Relaxed structures: TaW3S7Te

In TaW3S7Te, one S atom in 28 (site 4 of 7) was replaced by Br or I. All runs used one cell of 48 atoms, in which the atoms and the lattice relaxed.

TaW3S7Te (P3m1), relaxed in r2SCAN+rVV10:
{"group": "P3m1", "cell": {"a": 3.25, "c": 25.291}, "sites": [["S", "1a", 0, 0, 0.0719], ["S", "1a", 0, 0, 0.1934], ["S", "1a", 0, 0, 0.5588], ["S", "1a", 0, 0, 0.6835], ["S", "1c", "2/3", "1/3", 0.316], ["S", "1c", "2/3", "1/3", 0.4375], ["S", "1c", "2/3", "1/3", 0.8042], ["Ta", "1c", "2/3", "1/3", 0.6212], ["Te", "1c", "2/3", "1/3", 0.9405], ["W", "1a", 0, 0, 0.3767], ["W", "1a", 0, 0, 0.8637], ["W", "1c", "2/3", "1/3", 0.1326]]}

Br substituting for S (site 4 of 7) in TaW3S7Te (P3m1), 1 in 28, relaxed in r2SCAN+D3(BJ):
{"group": "P3m1", "cell": {"a": 6.51, "c": 25.189}, "sites": [["Br", "1a", 0, 0, 0.7979], ["S", "1a", 0, 0, 0.3167], ["S", "1a", 0, 0, 0.4416], ["S", "1a", 0, 0, 0.9265], ["S", "1b", "1/3", "2/3", 0.1962], ["S", "1b", "1/3", "2/3", 0.5614], ["S", "1b", "1/3", "2/3", 0.6832], ["S", "3d", 0.0007, 0.5003, 0.8079], ["S", "3d", 0.3332, 0.1666, 0.5615], ["S", "3d", 0.3334, 0.1667, 0.1962], ["S", "3d", 0.334, 0.167, 0.6831], ["S", "3d", 0.5, 0, 0.3167], ["S", "3d", 0.5, 0, 0.4416], ["S", "3d", 0.5006, 0.0012, 0.93], ["Ta", "1b", "1/3", "2/3", 0.379], ["Ta", "3d", 0.3332, 0.1666, 0.379], ["Te", "1b", "1/3", "2/3", 0.0598], ["Te", "3d", 0.3332, 0.1666, 0.0597], ["W", "1a", 0, 0, 0.1365], ["W", "1a", 0, 0, 0.6224], ["W", "1b", "1/3", "2/3", 0.8688], ["W", "3d", 0.0004, 0.5002, 0.6224], ["W", "3d", 0.3446, 0.1723, 0.8688], ["W", "3d", 0.5, 0.0001, 0.1365]]}

Br substituting for S (site 4 of 7) in TaW3S7Te (P3m1), 1 in 28, relaxed in rVV10:
{"group": "P3m1", "cell": {"a": 6.605, "c": 25.36}, "sites": [["Br", "1a", 0, 0, 0.7962], ["S", "1a", 0, 0, 0.3163], ["S", "1a", 0, 0, 0.4422], ["S", "1a", 0, 0, 0.9267], ["S", "1b", "1/3", "2/3", 0.1971], ["S", "1b", "1/3", "2/3", 0.5608], ["S", "1b", "1/3", "2/3", 0.6837], ["S", "3d", 0, 0.5, 0.3164], ["S", "3d", 0.0006, 0.5003, 0.8071], ["S", "3d", 0.3332, 0.1666, 0.5609], ["S", "3d", 0.3334, 0.1667, 0.1971], ["S", "3d", 0.3341, 0.1671, 0.6835], ["S", "3d", 0.5, 0, 0.4421], ["S", "3d", 0.5006, 0.0011, 0.9304], ["Ta", "1b", "1/3", "2/3", 0.3791], ["Ta", "3d", 0.3333, 0.1666, 0.3791], ["Te", "1b", "1/3", "2/3", 0.0593], ["Te", "3d", 0.3331, 0.1666, 0.0592], ["W", "1a", 0, 0, 0.137], ["W", "1a", 0, 0, 0.6223], ["W", "1b", "1/3", "2/3", 0.8685], ["W", "3d", 0.0004, 0.5002, 0.6222], ["W", "3d", 0.3448, 0.1724, 0.8687], ["W", "3d", 0.5, 0.0001, 0.137]]}

Br substituting for S (site 4 of 7) in TaW3S7Te (P3m1), 1 in 28, relaxed in r2SCAN+rVV10:
{"group": "P3m1", "cell": {"a": 6.516, "c": 25.326}, "sites": [["Br", "1a", 0, 0, 0.798], ["S", "1a", 0, 0, 0.317], ["S", "1a", 0, 0, 0.4414], ["S", "1a", 0, 0, 0.9261], ["S", "1b", "1/3", "2/3", 0.1959], ["S", "1b", "1/3", "2/3", 0.5617], ["S", "1b", "1/3", "2/3", 0.683], ["S", "3d", 0.0007, 0.5003, 0.808], ["S", "3d", 0.3332, 0.1666, 0.5618], ["S", "3d", 0.3334, 0.1667, 0.1959], ["S", "3d", 0.334, 0.167, 0.6829], ["S", "3d", 0.5, 0, 0.3171], ["S", "3d", 0.5, 0.0001, 0.4414], ["S", "3d", 0.5006, 0.0012, 0.9297], ["Ta", "1b", "1/3", "2/3", 0.3791], ["Ta", "3d", 0.3331, 0.1666, 0.3791], ["Te", "1b", "1/3", "2/3", 0.0601], ["Te", "3d", 0.3332, 0.1666, 0.06], ["W", "1a", 0, 0, 0.1365], ["W", "1a", 0, 0, 0.6225], ["W", "1b", "1/3", "2/3", 0.8687], ["W", "3d", 0.0003, 0.5002, 0.6224], ["W", "3d", 0.3447, 0.1723, 0.8687], ["W", "3d", 0.5, 0.0001, 0.1364]]}

Br substituting for S (site 4 of 7) in TaW3S7Te (P3m1), 1 in 28, relaxed in HSE06+D3(BJ):
{"group": "P3m1", "cell": {"a": 6.405, "c": 24.188}, "sites": [["Br", "1a", 0, 0, 0.7973], ["S", "1a", 0, 0, 0.3137], ["S", "1a", 0, 0, 0.444], ["S", "1a", 0, 0, 0.9305], ["S", "1b", "1/3", "2/3", 0.1977], ["S", "1b", "1/3", "2/3", 0.5593], ["S", "1b", "1/3", "2/3", 0.6864], ["S", "3d", 0, 0.5, 0.3137], ["S", "3d", 0.0009, 0.5004, 0.8061], ["S", "3d", 0.3332, 0.1666, 0.5594], ["S", "3d", 0.3334, 0.1667, 0.1977], ["S", "3d", 0.3344, 0.1672, 0.6862], ["S", "3d", 0.5, 0, 0.444], ["S", "3d", 0.5006, 0.0011, 0.9335], ["Ta", "1b", "1/3", "2/3", 0.3787], ["Ta", "3d", 0.3333, 0.1667, 0.3787], ["Te", "1b", "1/3", "2/3", 0.0557], ["Te", "3d", 0.3331, 0.1666, 0.0556], ["W", "1a", 0, 0, 0.1355], ["W", "1a", 0, 0, 0.623], ["W", "1b", "1/3", "2/3", 0.8697], ["W", "3d", 0.0005, 0.5002, 0.6229], ["W", "3d", 0.3436, 0.1718, 0.8697], ["W", "3d", 0.5001, 0.0001, 0.1354]]}

I substituting for S (site 4 of 7) in TaW3S7Te (P3m1), 1 in 28, relaxed in r2SCAN+D3(BJ):
{"group": "P3m1", "cell": {"a": 6.516, "c": 25.363}, "sites": [["I", "1a", 0, 0, 0.7931], ["S", "1a", 0, 0, 0.3164], ["S", "1a", 0, 0, 0.4404], ["S", "1a", 0, 0, 0.9289], ["S", "1b", "1/3", "2/3", 0.1968], ["S", "1b", "1/3", "2/3", 0.559], ["S", "1b", "1/3", "2/3", 0.6802], ["S", "3d", 0.0003, 0.5002, 0.8113], ["S", "3d", 0.333, 0.1665, 0.5592], ["S", "3d", 0.3334, 0.1667, 0.1968], ["S", "3d", 0.335, 0.1675, 0.6798], ["S", "3d", 0.5, 0.0001, 0.3165], ["S", "3d", 0.5, 0.0001, 0.4404], ["S", "3d", 0.5001, 0.0001, 0.9328], ["Ta", "1b", "1/3", "2/3", 0.3783], ["Ta", "3d", 0.333, 0.1665, 0.3783], ["Te", "1b", "1/3", "2/3", 0.0615], ["Te", "3d", 0.3332, 0.1666, 0.0614], ["W", "1a", 0, 0, 0.1376], ["W", "1a", 0, 0, 0.6198], ["W", "1b", "1/3", "2/3", 0.8717], ["W", "3d", 0.0007, 0.5003, 0.6196], ["W", "3d", 0.345, 0.1725, 0.872], ["W", "3d", 0.5, 0.0001, 0.1376]]}

I substituting for S (site 4 of 7) in TaW3S7Te (P3m1), 1 in 28, relaxed in rVV10:
{"group": "P3m1", "cell": {"a": 6.612, "c": 25.547}, "sites": [["I", "1a", 0, 0, 0.7917], ["S", "1a", 0, 0, 0.3161], ["S", "1a", 0, 0, 0.4409], ["S", "1a", 0, 0, 0.9292], ["S", "1b", "1/3", "2/3", 0.1977], ["S", "1b", "1/3", "2/3", 0.5583], ["S", "1b", "1/3", "2/3", 0.6805], ["S", "3d", 0.0003, 0.5001, 0.8107], ["S", "3d", 0.333, 0.1665, 0.5585], ["S", "3d", 0.3334, 0.1667, 0.1978], ["S", "3d", 0.3352, 0.1676, 0.68], ["S", "3d", 0.5, 0, 0.3161], ["S", "3d", 0.5, 0, 0.9333], ["S", "3d", 0.5, 0, 0.4409], ["Ta", "1b", "1/3", "2/3", 0.3783], ["Ta", "3d", 0.3332, 0.1666, 0.3783], ["Te", "1b", "1/3", "2/3", 0.061], ["Te", "3d", 0.3331, 0.1666, 0.0609], ["W", "1a", 0, 0, 0.1381], ["W", "1a", 0, 0, 0.6195], ["W", "1b", "1/3", "2/3", 0.8716], ["W", "3d", 0.0007, 0.5004, 0.6193], ["W", "3d", 0.345, 0.1725, 0.8719], ["W", "3d", 0.5001, 0.0001, 0.1381]]}

I substituting for S (site 4 of 7) in TaW3S7Te (P3m1), 1 in 28, relaxed in r2SCAN+rVV10:
{"group": "P3m1", "cell": {"a": 6.523, "c": 25.506}, "sites": [["I", "1a", 0, 0, 0.7932], ["S", "1a", 0, 0, 0.3167], ["S", "1a", 0, 0, 0.4403], ["S", "1a", 0, 0, 0.9285], ["S", "1b", "1/3", "2/3", 0.1965], ["S", "1b", "1/3", "2/3", 0.5592], ["S", "1b", "1/3", "2/3", 0.6799], ["S", "3d", 0.0003, 0.5002, 0.8116], ["S", "3d", 0.333, 0.1665, 0.5594], ["S", "3d", 0.3334, 0.1667, 0.1965], ["S", "3d", 0.3349, 0.1675, 0.6795], ["S", "3d", 0.5001, 0.0002, 0.9325], ["S", "3d", 0.5001, 0.0002, 0.3169], ["S", "3d", 0.5001, 0.0002, 0.4401], ["Ta", "1b", "1/3", "2/3", 0.3783], ["Ta", "3d", 0.3325, 0.1663, 0.3783], ["Te", "1b", "1/3", "2/3", 0.0618], ["Te", "3d", 0.3332, 0.1666, 0.0617], ["W", "1a", 0, 0, 0.1376], ["W", "1a", 0, 0, 0.6197], ["W", "1b", "1/3", "2/3", 0.8716], ["W", "3d", 0.0006, 0.5003, 0.6195], ["W", "3d", 0.345, 0.1725, 0.8719], ["W", "3d", 0.5, 0.0001, 0.1376]]}

I substituting for S (site 4 of 7) in TaW3S7Te (P3m1), 1 in 28, relaxed in HSE06+D3(BJ):
{"group": "P3m1", "cell": {"a": 6.411, "c": 24.326}, "sites": [["I", "1a", 0, 0, 0.7921], ["S", "1a", 0, 0, 0.3135], ["S", "1a", 0, 0, 0.443], ["S", "1a", 0, 0, 0.9326], ["S", "1b", "1/3", "2/3", 0.1982], ["S", "1b", "1/3", "2/3", 0.5573], ["S", "1b", "1/3", "2/3", 0.6839], ["S", "3d", 0, 0.5, 0.3136], ["S", "3d", 0.0002, 0.5001, 0.9359], ["S", "3d", 0.0004, 0.5002, 0.809], ["S", "3d", 0.3328, 0.1664, 0.5575], ["S", "3d", 0.3334, 0.1667, 0.1982], ["S", "3d", 0.3359, 0.168, 0.6834], ["S", "3d", 0.5, 0, 0.4431], ["Ta", "1b", "1/3", "2/3", 0.3781], ["Ta", "3d", 0.3333, 0.1667, 0.3781], ["Te", "1b", "1/3", "2/3", 0.0571], ["Te", "3d", 0.3331, 0.1665, 0.057], ["W", "1a", 0, 0, 0.1363], ["W", "1a", 0, 0, 0.6209], ["W", "1b", "1/3", "2/3", 0.872], ["W", "3d", 0.0009, 0.5004, 0.6206], ["W", "3d", 0.344, 0.172, 0.8724], ["W", "3d", 0.5001, 0.0002, 0.1363]]}
